Crystal record: CaMgAsCl (R-3m)

This crystal was built from CaZnAsCl (R-3m) by replacing Zn by Mg.

Structure relaxed by r2SCAN+D3(BJ) in our DFT code. Relaxed separately: the hybrid HSE06+D3(BJ) (our DFT code) and rVV10 (our DFT code).

Computing times, on virtual CPUs of a shared AMD EPYC server
Method | k-points | One run
r2SCAN+D3(BJ) (our DFT code) | 6×6×6 | 32 s on 1 CPU
r2SCAN+D3(BJ) (VASP) | 6×6×6 | not given
rVV10 (our DFT code) | 6×6×6 | 21 s on 1 CPU
SCAN+rVV10 (VASP) | 6×6×6 | not given
r2SCAN (VASP) | 6×6×6 | not given
B3LYP (our DFT code) | 4×4×4 | 31 s on 2 CPUs
HSE06+D3(BJ) (our DFT code) | 4×4×4 | 75 s on 2 CPUs
One run is the wall time to compute the 8-atom cell from scratch, at fixed geometry with those k-points, plus any analysis of its bands, orbitals and charges, which differs between methods. Semilocal runs correct the energies, forces and stresses of HSE06+D3(BJ) (our DFT code) for a coarse k-mesh, and a single run's time leaves them out.

HSE06+D3(BJ) (our DFT code): In tests on layered crystals, this functional made a layer's own lattice about 1% too small, and put the layers about 3% too close. The HSE06+D3(BJ) k-mesh is coarse, which can put its gap about 0.05 eV off.

The crystal is trigonal (R-3m). Its primitive cell in JSON:
{"lattice_angstrom": [[2.1462, 3.7174, 0.0], [-2.1462, 3.7174, 0.0], [0.0, -2.4782, 12.135]], "species": ["Cl", "Cl", "Ca", "Ca", "Mg", "Mg", "As", "As"], "fractional": [[0.2012, 0.2012, 0.6037], [0.7988, 0.7988, 0.3963], [0.0982, 0.0982, 0.2946], [0.9018, 0.9018, 0.7054], [0.3074, 0.3074, 0.9223], [0.6926, 0.6926, 0.0777], [0.382, 0.382, 0.1459], [0.618, 0.618, 0.8541]]}

Ca has 3 As at 3.07 and 3 Cl at 2.77 Å.

At 0 K, r2SCAN+D3(BJ) finds no imaginary vibration at the zone centre.

Property | r2SCAN+D3(BJ) | HSE06+D3(BJ) | rVV10
Band gap (eV) | 2.35 | 2.63 | 1.90
Formation energy (eV/atom) | −1.755 | −1.692 | −1.567
Volume per atom (Å³) | 24.20 | 23.44 | 24.73
Bulk modulus (GPa) | n/a | n/a | 36
Harmonic-mean electron mass (m_e) | 0.417 | 0.384 | 0.410
Harmonic-mean hole mass (m_e) | 0.55 | 0.51 | 0.48

In r2SCAN+D3(BJ) the gap is indirect; the valence edge is mainly As p.